Relaxed structures: Li2InAlSe4

One point defect at a time was put into Li2InAlSe4: Li vacancy; Al-on-In antisite; Cu interstitial. The perfect cell has 40 atoms. Its lattice was held, and the atoms relaxed.

Li2InAlSe4 (I-42m), relaxed in r2SCAN:
{"group": "I-42m", "cell": {"a": 5.69, "c": 12.079}, "sites": [["Al", "2b", 0, 0, 0.5], ["In", "2a", 0, 0, 0], ["Li", "4d", 0, 0.5, 0.25], ["Se", "8i", 0.2338, 0.2338, 0.6234]]}

Li2InAlSe4 (I-42m), relaxed in PBEsol:
{"group": "I-42m", "cell": {"a": 5.659, "c": 12.016}, "sites": [["Al", "2b", 0, 0, 0.5], ["In", "2a", 0, 0, 0], ["Li", "4d", 0, 0.5, 0.25], ["Se", "8i", 0.2342, 0.2342, 0.6248]]}

Li2InAlSe4 (I-42m), relaxed in r2SCAN+rVV10:
{"group": "I-42m", "cell": {"a": 5.666, "c": 11.993}, "sites": [["Al", "2b", 0, 0, 0.5], ["In", "2a", 0, 0, 0], ["Li", "4d", 0, 0.5, 0.25], ["Se", "8i", 0.2339, 0.2339, 0.6244]]}

A neutral Li vacancy in Li2InAlSe4 (I-42m), 40-atom cell, spin-polarized, relaxed in r2SCAN:
{"group": "I-4", "cell": {"a": 12.723, "c": 12.079}, "sites": [["Al", "2c", 0, 0.5, 0.25], ["Al", "8g", 0.0995, 0.8016, 0.748], ["In", "2d", 0, 0.5, 0.75], ["In", "8g", 0.0993, 0.8017, 0.2522], ["Li", "2b", 0, 0, 0.5], ["Li", "8g", 0.098, 0.3046, 0.4987], ["Li", "8g", 0.0987, 0.2899, 0.9992], ["Se", "8g", 0.0407, 0.1556, 0.6226], ["Se", "8g", 0.052, 0.6613, 0.872], ["Se", "8g", 0.0531, 0.6378, 0.3741], ["Se", "8g", 0.0553, 0.1346, 0.1282], ["Se", "8g", 0.2426, 0.7551, 0.6273]]}

A neutral Li vacancy in Li2InAlSe4 (I-42m), 40-atom cell, spin-polarized, relaxed in PBEsol:
{"group": "I-4", "cell": {"a": 12.654, "c": 12.016}, "sites": [["Al", "2c", 0, 0.5, 0.25], ["Al", "8g", 0.0992, 0.8022, 0.7482], ["In", "2d", 0, 0.5, 0.75], ["In", "8g", 0.0992, 0.8018, 0.2522], ["Li", "2b", 0, 0, 0.5], ["Li", "8g", 0.0975, 0.3056, 0.4984], ["Li", "8g", 0.0991, 0.2877, 0.9999], ["Se", "8g", 0.0411, 0.1559, 0.6209], ["Se", "8g", 0.0512, 0.6615, 0.8733], ["Se", "8g", 0.0536, 0.131, 0.1262], ["Se", "8g", 0.0543, 0.6377, 0.3754], ["Se", "8g", 0.2429, 0.7558, 0.6264]]}

A neutral Li vacancy in Li2InAlSe4 (I-42m), 40-atom cell, spin-polarized, relaxed in r2SCAN+rVV10:
{"group": "I-4", "cell": {"a": 12.671, "c": 11.993}, "sites": [["Al", "2c", 0, 0.5, 0.25], ["Al", "8g", 0.0993, 0.8019, 0.7485], ["In", "2d", 0, 0.5, 0.75], ["In", "8g", 0.0991, 0.8018, 0.2518], ["Li", "2b", 0, 0, 0.5], ["Li", "8g", 0.0976, 0.3048, 0.4986], ["Li", "8g", 0.0992, 0.2893, 0.9993], ["Se", "8g", 0.0408, 0.1556, 0.6218], ["Se", "8g", 0.0517, 0.6613, 0.8731], ["Se", "8g", 0.0536, 0.6378, 0.3749], ["Se", "8g", 0.0546, 0.133, 0.1262], ["Se", "8g", 0.2425, 0.7557, 0.6267]]}

A neutral Al-on-In antisite in Li2InAlSe4 (I-42m), 40-atom cell, relaxed in r2SCAN:
{"group": "I-4", "cell": {"a": 12.723, "c": 12.079}, "sites": [["Al", "2a", 0, 0, 0], ["Al", "2b", 0, 0, 0.5], ["Al", "8g", 0.1003, 0.2945, 0.9984], ["In", "8g", 0.0968, 0.3019, 0.4994], ["Li", "2c", 0, 0.5, 0.25], ["Li", "2d", 0, 0.5, 0.75], ["Li", "8g", 0.0982, 0.8018, 0.2484], ["Li", "8g", 0.1001, 0.8023, 0.7521], ["Se", "8g", 0.0397, 0.6534, 0.8765], ["Se", "8g", 0.0463, 0.141, 0.6229], ["Se", "8g", 0.0497, 0.148, 0.1147], ["Se", "8g", 0.0649, 0.6458, 0.3765], ["Se", "8g", 0.2432, 0.252, 0.8757]]}

A neutral Al-on-In antisite in Li2InAlSe4 (I-42m), 40-atom cell, relaxed in PBEsol:
{"group": "I-4", "cell": {"a": 12.654, "c": 12.016}, "sites": [["Al", "2a", 0, 0, 0], ["Al", "2b", 0, 0, 0.5], ["Al", "8g", 0.1004, 0.2945, 0.9983], ["In", "8g", 0.0968, 0.302, 0.4995], ["Li", "2c", 0, 0.5, 0.25], ["Li", "2d", 0, 0.5, 0.75], ["Li", "8g", 0.0978, 0.8017, 0.2486], ["Li", "8g", 0.1003, 0.8023, 0.752], ["Se", "8g", 0.0398, 0.6534, 0.875], ["Se", "8g", 0.0463, 0.1413, 0.6243], ["Se", "8g", 0.0498, 0.148, 0.1162], ["Se", "8g", 0.0647, 0.6459, 0.3753], ["Se", "8g", 0.2435, 0.2517, 0.8743]]}

A neutral Al-on-In antisite in Li2InAlSe4 (I-42m), 40-atom cell, relaxed in r2SCAN+rVV10:
{"group": "I-4", "cell": {"a": 12.671, "c": 11.993}, "sites": [["Al", "2a", 0, 0, 0], ["Al", "2b", 0, 0, 0.5], ["Al", "8g", 0.1004, 0.2945, 0.9983], ["In", "8g", 0.0967, 0.302, 0.4994], ["Li", "2c", 0, 0.5, 0.25], ["Li", "2d", 0, 0.5, 0.75], ["Li", "8g", 0.098, 0.8018, 0.2485], ["Li", "8g", 0.1002, 0.8024, 0.7521], ["Se", "8g", 0.0397, 0.6534, 0.8755], ["Se", "8g", 0.0463, 0.1411, 0.6238], ["Se", "8g", 0.0498, 0.1481, 0.1156], ["Se", "8g", 0.0649, 0.6458, 0.3756], ["Se", "8g", 0.2433, 0.2519, 0.8747]]}

A neutral Cu interstitial in Li2InAlSe4 (I-42m), 40-atom cell, relaxed in r2SCAN:
41
Lattice="-2.845 8.5351 -6.0396 8.5351 2.845 -6.0396 2.845 -8.5351 -6.0396" pbc="T T T"
Li 5.734 2.871 -15.163
Li 8.542 0.02 -15.095
Se 7.214 -1.499 -13.604
Se 4.231 1.573 -13.604
Se 7.293 4.175 -13.595
Al 8.582 -2.77 -12.102
In 5.721 0.036 -12.099
Al 2.863 2.844 -12.103
In 5.57 5.686 -12.135
Se 7.298 -4.066 -10.562
Se 4.187 -1.47 -10.615
Se 9.914 -1.455 -10.62
Se 1.531 1.529 -10.619
Se 7.255 1.542 -10.615
Se 4.148 4.14 -10.563
Se 4.211 9.876 -10.617
Li 5.691 -2.803 -9.101
Li 2.874 0.044 -9.095
Li 8.57 0.029 -9.095
Li 0.032 2.883 -9.144
Li 5.754 2.876 -9.1
Li 2.868 5.74 -9.125
Se 4.423 -4.349 -7.571
Se 1.399 -1.331 -7.588
Se 7 -1.261 -7.615
Se 4.446 1.334 -7.615
Se 1.307 4.437 -7.559
Se 7.021 4.423 -7.571
Se -1.335 7.095 -7.588
In 2.833 -8.481 -6.077
In 2.922 -2.825 -6.077
Al 0.071 -0.057 -6.08
Al 5.723 0.037 -6.083
Cu 0.039 2.885 -6.076
In 3.03 2.922 -6.095
Al -0.007 5.82 -6.082
Se 4.39 -1.267 -4.578
Se 1.359 1.363 -4.609
Se -1.296 4.398 -4.611
Li 2.903 0.054 -3.016
Li 0.032 2.882 -3.018

A neutral Cu interstitial in Li2InAlSe4 (I-42m), 40-atom cell, relaxed in PBEsol:
41
Lattice="-2.8296 8.4887 -6.0078 8.4887 2.8296 -6.0078 2.8296 -8.4887 -6.0078" pbc="T T T"
Li 5.71 2.85 -15.089
Li 8.495 0.012 -15.009
Se 7.166 -1.496 -13.545
Se 4.216 1.569 -13.546
Se 7.238 4.168 -13.531
In 5.533 5.658 -12.068
Al 8.538 -2.757 -12.041
In 5.69 0.036 -12.031
Al 2.845 2.831 -12.041
Se 7.257 -4.05 -10.491
Se 4.164 -1.464 -10.539
Se 9.862 -1.447 -10.547
Se 1.521 1.521 -10.547
Se 7.216 1.536 -10.539
Se 4.126 4.123 -10.492
Se 4.199 9.818 -10.548
Li 5.657 -2.794 -9.054
Li 0.032 2.867 -9.086
Li 5.726 2.868 -9.053
Li 2.844 5.712 -9.082
Li 2.857 0.047 -9.048
Li 8.525 0.027 -9.048
Se 1.387 -1.319 -7.568
Se 6.963 -1.26 -7.592
Se 4.421 1.333 -7.593
Se -1.323 7.051 -7.569
Se 4.393 -4.324 -7.549
Se 1.316 4.395 -7.524
Se 6.99 4.397 -7.548
In 3.021 2.904 -6.059
In 2.899 -2.807 -6.048
Al 0.067 -0.048 -6.048
Al 5.692 0.037 -6.049
Cu 0.035 2.868 -6.043
Al -0.004 5.78 -6.049
Se 1.363 1.368 -4.576
Se -1.3 4.363 -4.578
Se 4.355 -1.256 -4.54
Li 2.889 0.061 -2.993
Li 0.032 2.866 -3.014
In -0.005 0.051 -0.041

A neutral Cu interstitial in Li2InAlSe4 (I-42m), 40-atom cell, relaxed in r2SCAN+rVV10:
41
Lattice="-2.8332 8.4997 -5.9966 8.4997 2.8332 -5.9966 2.8332 -8.4997 -5.9966" pbc="T T T"
Li 5.711 2.857 -15.055
Li 8.507 0.017 -14.989
Se 7.181 -1.492 -13.516
Se 4.216 1.566 -13.516
Se 7.261 4.155 -13.511
In 5.546 5.659 -12.051
Al 8.546 -2.757 -12.015
In 5.698 0.036 -12.009
Al 2.851 2.831 -12.015
Se 7.266 -4.05 -10.475
Se 4.169 -1.465 -10.527
Se 9.874 -1.448 -10.532
Se 1.523 1.522 -10.531
Se 7.227 1.537 -10.527
Se 4.132 4.124 -10.476
Se 4.195 9.835 -10.531
Li 0.032 2.87 -9.075
Li 2.855 5.716 -9.058
Li 5.665 -2.793 -9.036
Li 2.862 0.045 -9.029
Li 8.536 0.028 -9.029
Li 5.732 2.866 -9.036
Se 6.971 -1.257 -7.572
Se 4.427 1.33 -7.573
Se 4.405 -4.333 -7.529
Se 1.395 -1.328 -7.546
Se 1.303 4.42 -7.516
Se 6.992 4.408 -7.529
Se -1.332 7.069 -7.547
In 3.018 2.913 -6.054
In 2.82 -8.444 -6.034
In 2.911 -2.814 -6.034
Al 0.074 -0.058 -6.037
Al 5.699 0.037 -6.04
Cu 0.037 2.87 -6.034
Al -0.01 5.797 -6.039
Se 1.361 1.359 -4.567
Se -1.297 4.379 -4.569
Se 4.371 -1.262 -4.535
Li 2.892 0.056 -2.996
Li 0.032 2.87 -3.002
